Relaxed structures: Pt2AgCu4

Films of Pt2AgCu4 with (11-20) faces were cut to different thicknesses. Each has the bulk's composition, and bare surfaces. The in-plane lattice was held at the bulk's, and all atoms relaxed.

Pt2AgCu4 (R3m), relaxed in r2SCAN+D3(BJ):
{"group": "R3m", "cell": {"a": 2.69, "c": 44.613}, "sites": [["Ag", "3a", 0, 0, 0.0029], ["Cu", "3a", 0, 0, 0.4285], ["Cu", "3a", 0, 0, 0.5674], ["Cu", "3a", 0, 0, 0.7188], ["Cu", "3a", 0, 0, 0.8577], ["Pt", "3a", 0, 0, 0.1431], ["Pt", "3a", 0, 0, 0.2816]]}

The (11-20) surface of Pt2AgCu4 (R3m), 4.0 Å film, relaxed in r2SCAN:
21
Lattice="15.0676 -0.0083 0 -0.4833 4.6616 0 0 0 15.6856" pbc="T T F"
Ag -0.165 2.387 6.365
Pt 6.174 2.962 6.528
Pt 12.345 3.756 6.532
Cu 10.595 0.367 6.649
Cu 8.44 1.676 6.644
Cu 3.88 4.217 6.645
Cu 2.244 0.924 6.663
Ag 0.071 0.056 7.843
Pt 6.396 0.629 7.843
Pt 12.639 1.436 7.843
Cu 4.152 1.915 7.843
Cu 10.351 2.673 7.843
Cu 1.946 3.231 7.843
Cu 8.194 4.023 7.843
Cu 10.595 0.367 9.037
Cu 2.244 0.924 9.023
Cu 8.44 1.676 9.042
Cu 3.88 4.217 9.041
Pt 6.174 2.962 9.158
Pt 12.345 3.756 9.154
Ag -0.165 2.387 9.321

The (11-20) surface of Pt2AgCu4 (R3m), 4.0 Å film, relaxed in PBEsol:
21
Lattice="14.9793 -0.0083 0 -0.4805 4.6344 0 0 0 15.6856" pbc="T T F"
Ag -0.169 2.367 6.386
Pt 6.134 2.949 6.536
Pt 12.29 3.719 6.538
Cu 10.545 0.357 6.65
Cu 8.391 1.667 6.645
Cu 3.852 4.204 6.646
Cu 2.214 0.933 6.663
Ag 0.07 0.051 7.843
Pt 6.357 0.629 7.843
Pt 12.579 1.411 7.843
Cu 4.119 1.912 7.843
Cu 10.301 2.651 7.843
Cu 1.92 3.227 7.843
Cu 8.149 3.998 7.843
Cu 10.545 0.357 9.036
Cu 2.214 0.933 9.023
Cu 8.391 1.667 9.04
Cu 3.852 4.204 9.039
Pt 6.134 2.949 9.15
Pt 12.29 3.719 9.148
Ag -0.169 2.367 9.299

The (11-20) surface of Pt2AgCu4 (R3m), 4.0 Å film, relaxed in r2SCAN+D3(BJ):
21
Lattice="14.9508 -0.0112 0 -0.4805 4.6343 0 0 0 15.6856" pbc="T T F"
Ag -0.157 2.365 6.348
Pt 6.123 2.947 6.519
Pt 12.255 3.723 6.523
Cu 10.514 0.36 6.644
Cu 8.378 1.665 6.638
Cu 3.839 4.198 6.639
Cu 2.22 0.928 6.657
Ag 0.074 0.047 7.843
Pt 6.343 0.627 7.843
Pt 12.551 1.418 7.843
Cu 4.113 1.912 7.843
Cu 10.274 2.654 7.843
Cu 1.921 3.217 7.843
Cu 8.131 3.995 7.843
Cu 10.514 0.36 9.042
Cu 2.22 0.928 9.029
Cu 8.378 1.665 9.048
Cu 3.839 4.198 9.047
Pt 6.123 2.947 9.167
Pt 12.255 3.723 9.163
Ag -0.157 2.365 9.338

The (11-20) surface of Pt2AgCu4 (R3m), 5.4 Å film, relaxed in r2SCAN:
28
Lattice="15.0676 -0.0083 0 -0.4833 4.6616 0 0 0 17.0284" pbc="T T F"
Ag -0.19 2.313 6.335
Pt 6.174 2.984 6.523
Pt 12.338 3.727 6.509
Cu 10.603 0.378 6.724
Cu 8.443 1.688 6.73
Cu 3.887 4.266 6.745
Cu 2.241 0.927 6.791
Ag -0.41 4.644 7.74
Pt 6.41 0.649 7.798
Pt 12.637 1.411 7.8
Cu 4.138 1.971 7.793
Cu 10.352 2.706 7.802
Cu 1.949 3.237 7.797
Cu 8.209 4.01 7.789
Cu 10.593 0.375 9.226
Cu 2.191 0.906 9.231
Cu 8.451 1.68 9.24
Pt 6.169 2.98 9.231
Pt 12.395 3.742 9.229
Cu 3.897 4.302 9.236
Ag -0.169 2.314 9.288
Cu 1.999 3.257 10.237
Cu 4.129 1.935 10.283
Cu 10.361 2.709 10.304
Cu 8.202 4.019 10.299
Pt 6.416 0.653 10.505
Pt 12.579 1.396 10.519
Ag -0.432 4.644 10.694

The (11-20) surface of Pt2AgCu4 (R3m), 5.4 Å film, relaxed in PBEsol:
28
Lattice="14.9793 -0.0083 0 -0.4805 4.6344 0 0 0 17.0284" pbc="T T F"
Ag -0.186 2.307 6.363
Pt 6.133 2.965 6.536
Pt 12.283 3.696 6.524
Cu 10.549 0.366 6.728
Cu 8.393 1.676 6.732
Cu 3.858 4.246 6.744
Cu 2.214 0.934 6.784
Pt 6.37 0.645 7.804
Pt 12.575 1.392 7.806
Cu 4.105 1.961 7.801
Cu 10.3 2.682 7.808
Cu 1.925 3.23 7.803
Cu 8.161 3.984 7.795
Ag -0.408 4.624 7.752
Cu 10.54 0.365 9.221
Cu 2.165 0.912 9.225
Cu 8.401 1.667 9.234
Pt 6.129 2.962 9.224
Pt 12.335 3.71 9.222
Cu 3.865 4.279 9.228
Ag -0.168 2.307 9.276
Cu 1.974 3.251 10.244
Cu 4.098 1.928 10.284
Cu 10.309 2.683 10.301
Cu 8.153 3.994 10.296
Pt 6.373 0.648 10.492
Pt 12.524 1.378 10.505
Ag -0.426 4.624 10.665

The (11-20) surface of Pt2AgCu4 (R3m), 5.4 Å film, relaxed in r2SCAN+D3(BJ):
28
Lattice="14.9508 -0.0112 0 -0.4805 4.6343 0 0 0 17.0284" pbc="T T F"
Ag -0.179 2.297 6.321
Pt 6.123 2.968 6.513
Pt 12.244 3.692 6.499
Cu 10.519 0.37 6.712
Cu 8.382 1.677 6.717
Cu 3.848 4.246 6.732
Cu 2.219 0.933 6.776
Ag -0.405 4.613 7.739
Pt 6.359 0.647 7.799
Pt 12.546 1.391 7.801
Cu 4.1 1.965 7.801
Cu 10.273 2.684 7.81
Cu 1.928 3.225 7.806
Cu 8.146 3.984 7.794
Cu 10.513 0.367 9.218
Cu 2.168 0.908 9.222
Cu 8.386 1.666 9.234
Pt 6.119 2.964 9.229
Pt 12.306 3.708 9.227
Cu 3.86 4.282 9.228
Ag -0.165 2.295 9.289
Cu 4.088 1.929 10.297
Cu 10.279 2.687 10.317
Cu 1.979 3.25 10.253
Cu 8.141 3.994 10.312
Pt 6.363 0.651 10.516
Pt 12.484 1.375 10.529
Ag -0.419 4.614 10.708

The (11-20) surface of Pt2AgCu4 (R3m), 6.7 Å film, relaxed in r2SCAN:
35
Lattice="15.0676 -0.0083 0 -0.4833 4.6616 0 0 0 18.3712" pbc="T T F"
Ag -0.153 2.348 6.277
Pt 6.166 2.969 6.582
Pt 12.325 3.718 6.565
Cu 10.587 0.364 6.73
Cu 8.437 1.685 6.729
Cu 3.866 4.249 6.722
Cu 2.261 0.961 6.751
Ag 0.098 0.017 7.688
Pt 6.395 0.633 7.796
Pt 12.646 1.404 7.786
Cu 1.952 3.26 7.827
Cu 8.209 4.017 7.841
Cu 4.122 1.949 7.86
Cu 10.339 2.676 7.852
Cu 10.587 0.367 9.186
Cu 2.212 0.953 9.186
Cu 8.469 1.662 9.186
Ag -0.122 2.349 9.186
Pt 6.172 2.972 9.186
Pt 12.389 3.719 9.186
Cu 3.83 4.273 9.186
Cu 4.122 1.949 10.511
Cu 10.339 2.676 10.52
Cu 1.952 3.26 10.544
Cu 8.209 4.017 10.53
Pt 6.395 0.633 10.575
Pt 12.646 1.404 10.585
Ag 0.098 0.017 10.683
Cu 10.587 0.364 11.641
Cu 2.261 0.961 11.62
Cu 8.437 1.685 11.642
Cu 3.866 4.249 11.65
Pt 6.166 2.969 11.789
Pt 12.325 3.718 11.806
Ag -0.153 2.348 12.094

The (11-20) surface of Pt2AgCu4 (R3m), 6.7 Å film, relaxed in PBEsol:
35
Lattice="14.9793 -0.0083 0 -0.4805 4.6344 0 0 0 18.3712" pbc="T T F"
Ag -0.163 2.334 6.316
Pt 6.129 2.956 6.589
Pt 12.267 3.685 6.573
Cu 10.534 0.352 6.731
Cu 8.39 1.676 6.731
Cu 3.842 4.229 6.73
Cu 2.233 0.965 6.757
Ag 0.092 0.017 7.71
Pt 6.359 0.634 7.805
Pt 12.581 1.384 7.794
Cu 1.928 3.25 7.84
Cu 4.095 1.942 7.868
Cu 10.288 2.655 7.861
Cu 8.163 3.992 7.851
Cu 10.537 0.36 9.186
Cu 2.186 0.95 9.186
Cu 8.418 1.652 9.186
Ag -0.13 2.334 9.186
Pt 6.133 2.959 9.186
Pt 12.329 3.688 9.186
Cu 3.81 4.256 9.186
Cu 4.095 1.942 10.503
Cu 10.288 2.655 10.51
Cu 1.928 3.25 10.531
Cu 8.163 3.992 10.52
Pt 6.359 0.634 10.566
Pt 12.581 1.384 10.577
Ag 0.092 0.017 10.662
Cu 10.534 0.352 11.64
Cu 2.233 0.965 11.615
Cu 8.39 1.676 11.641
Cu 3.842 4.229 11.642
Pt 6.129 2.956 11.782
Pt 12.267 3.685 11.798
Ag -0.163 2.334 12.056

The (11-20) surface of Pt2AgCu4 (R3m), 6.7 Å film, relaxed in r2SCAN+D3(BJ):
35
Lattice="14.9508 -0.0112 0 -0.4805 4.6343 0 0 0 18.3712" pbc="T T F"
Ag -0.146 2.332 6.268
Pt 6.118 2.953 6.574
Pt 12.229 3.685 6.556
Cu 10.501 0.357 6.719
Cu 2.239 0.965 6.744
Cu 8.377 1.674 6.718
Cu 3.828 4.227 6.715
Ag 0.099 0.012 7.691
Pt 6.345 0.631 7.796
Pt 12.553 1.386 7.784
Cu 1.932 3.246 7.834
Cu 8.148 3.991 7.848
Cu 4.085 1.942 7.866
Cu 10.259 2.656 7.859
Cu 10.51 0.36 9.186
Cu 2.189 0.946 9.186
Cu 8.403 1.65 9.186
Ag -0.122 2.33 9.186
Pt 6.121 2.956 9.186
Pt 12.301 3.689 9.186
Cu 3.799 4.253 9.186
Cu 4.085 1.942 10.505
Cu 10.259 2.656 10.512
Cu 1.932 3.246 10.537
Cu 8.148 3.991 10.524
Pt 6.345 0.631 10.575
Pt 12.553 1.386 10.587
Ag 0.099 0.012 10.681
Cu 2.239 0.965 11.628
Cu 10.501 0.357 11.652
Cu 8.377 1.674 11.653
Cu 3.828 4.227 11.656
Pt 6.118 2.953 11.797
Pt 12.229 3.685 11.816
Ag -0.146 2.332 12.104
